Computed properties of ScZrN (P-6m2)

The starting structure is a calculated one from the Alexandria database (agm005663032).

Method
Our DFT code relaxed the cell in r2SCAN, with our DFT code's soft PAW datasets, plane waves to 500 eV, Gaussian smearing of 0.1 eV. That geometry also served for the hybrid HSE06 (our DFT code). A copy was also relaxed with PBEsol (our DFT code) and the machine-learned potential PET-OMAD-S.

Computing times, on virtual CPUs of a shared AMD EPYC server
Method | k-points | One run
r2SCAN (our DFT code) | 13×13×4 | 40 s on 1 CPU
r2SCAN (VASP) | 13×13×4 | not given
PBEsol (our DFT code) | 13×13×4 | 21 s on 1 CPU
MS1 (VASP) | 13×13×4 | not given
r2SCAN+D3(BJ) (our DFT code) | 13×13×4 | 21 s on 1 CPU
HSE06 (our DFT code) | 12×12×4 | 40 s on 6 CPUs
PET-OMAD-S | n/a | under 1 s on 1 CPU
One run is the wall time to compute the 6-atom cell from scratch, at fixed geometry with those k-points, plus any analysis of its bands, orbitals and charges, which differs between methods.

HSE06 tends to make a metal's bands too wide and its moments too large, so a GGA is often nearer to measurement. The density of states is a broadened average over interpolated bands, and can be 20% or more from the value at the Fermi level itself.

Structure
{"space_group": "P-6m2 (No. 187)", "abc_angstrom": [3.188, 3.188, 10.848], "angles": [90, 90, 120], "sites": [["N", "2i", 0.6667, 0.3333, 0.1307], ["Sc", "2g", 0, 0, 0.2373], ["Zr", "1c", 0.3333, 0.6667, 0], ["Zr", "1d", 0.3333, 0.6667, 0.5]]}

Stability
At 0 K, PBEsol finds no imaginary vibration at the zone centre.

Properties
Property | Method and value
Formation energy (eV/atom) | r2SCAN gives −1.392, PBEsol gives −1.365, PET-OMAD-S gives −1.399
Volume per atom (Å³) | r2SCAN gives 15.92, PBEsol gives 15.45, PET-OMAD-S gives 15.50
Bulk modulus (GPa) | PBEsol gives 127, PET-OMAD-S gives 118
Density of states at E_F (states/eV per atom) | r2SCAN gives 0.34, HSE06 gives 0.24, PBEsol gives 0.36
Shear modulus (GPa) | PBEsol gives 68, PET-OMAD-S gives 61
Debye temperature from elasticity (K) | PBEsol gives 475, PET-OMAD-S gives 450
Highest phonon at Γ (cm⁻¹) | PBEsol gives 556, PET-OMAD-S gives 583

It has no band gap in r2SCAN, and the states at the Fermi level are mainly Zr d and Sc d. It has none in HSE06 either.